Relaxed structures: BaLiAgGeSe4

In BaLiAgGeSe4, one Ge atom in 4 was replaced by Ga or In. All runs used one cell of 32 atoms, in which the atoms and the lattice relaxed.

Ga substituting for Ge in BaLiAgGeSe4 (I-4), 1 in 4, relaxed in r2SCAN:
{"group": "I-4", "cell": {"a": 10.01, "c": 16.717}, "sites": [["Ag", "8g", 0.2476, 0.7514, 0.8788], ["Ba", "4e", 0, 0, 0.2459], ["Ba", "4f", 0, 0.5, 0.5028], ["Ga", "2a", 0, 0, 0], ["Ge", "2b", 0, 0, 0.5], ["Ge", "2c", 0, 0.5, 0.25], ["Ge", "2d", 0, 0.5, 0.75], ["Li", "8g", 0.2464, 0.2515, 0.875], ["Se", "8g", 0.0031, 0.6954, 0.6706], ["Se", "8g", 0.0033, 0.1931, 0.4186], ["Se", "8g", 0.0047, 0.1968, 0.9183], ["Se", "8g", 0.005, 0.6922, 0.1681]]}

Ga substituting for Ge in BaLiAgGeSe4 (I-4), 1 in 4, relaxed in PBEsol:
{"group": "I-4", "cell": {"a": 9.916, "c": 16.369}, "sites": [["Ag", "8g", 0.248, 0.7516, 0.878], ["Ba", "4e", 0, 0, 0.246], ["Ba", "4f", 0, 0.5, 0.5029], ["Ga", "2a", 0, 0, 0], ["Ge", "2b", 0, 0, 0.5], ["Ge", "2c", 0, 0.5, 0.25], ["Ge", "2d", 0, 0.5, 0.75], ["Li", "8g", 0.2469, 0.2517, 0.8753], ["Se", "8g", 0.0015, 0.698, 0.6689], ["Se", "8g", 0.0018, 0.1955, 0.4168], ["Se", "8g", 0.0036, 0.1988, 0.9169], ["Se", "8g", 0.0036, 0.6946, 0.1661]]}

In substituting for Ge in BaLiAgGeSe4 (I-4), 1 in 4, relaxed in r2SCAN:
{"group": "I-4", "cell": {"a": 10.054, "c": 16.819}, "sites": [["Ag", "8g", 0.2484, 0.75, 0.3736], ["Ba", "4e", 0, 0, 0.2474], ["Ba", "4f", 0, 0.5, 0.5037], ["Ge", "2b", 0, 0, 0.5], ["Ge", "2c", 0, 0.5, 0.25], ["Ge", "2d", 0, 0.5, 0.75], ["In", "2a", 0, 0, 0], ["Li", "8g", 0.2472, 0.7477, 0.6278], ["Se", "8g", 0.0027, 0.6955, 0.6714], ["Se", "8g", 0.004, 0.2064, 0.9104], ["Se", "8g", 0.0043, 0.1927, 0.4191], ["Se", "8g", 0.0044, 0.6917, 0.1686]]}

In substituting for Ge in BaLiAgGeSe4 (I-4), 1 in 4, relaxed in PBEsol:
{"group": "I-4", "cell": {"a": 9.958, "c": 16.455}, "sites": [["Ag", "8g", 0.248, 0.7498, 0.3717], ["Ba", "4e", 0, 0, 0.2477], ["Ba", "4f", 0, 0.5, 0.5036], ["Ge", "2b", 0, 0, 0.5], ["Ge", "2c", 0, 0.5, 0.25], ["Ge", "2d", 0, 0.5, 0.75], ["In", "2a", 0, 0, 0], ["Li", "8g", 0.2475, 0.7484, 0.6284], ["Se", "8g", 0.0015, 0.6978, 0.6695], ["Se", "8g", 0.0028, 0.6942, 0.1667], ["Se", "8g", 0.0028, 0.2084, 0.9085], ["Se", "8g", 0.0029, 0.1952, 0.4172]]}
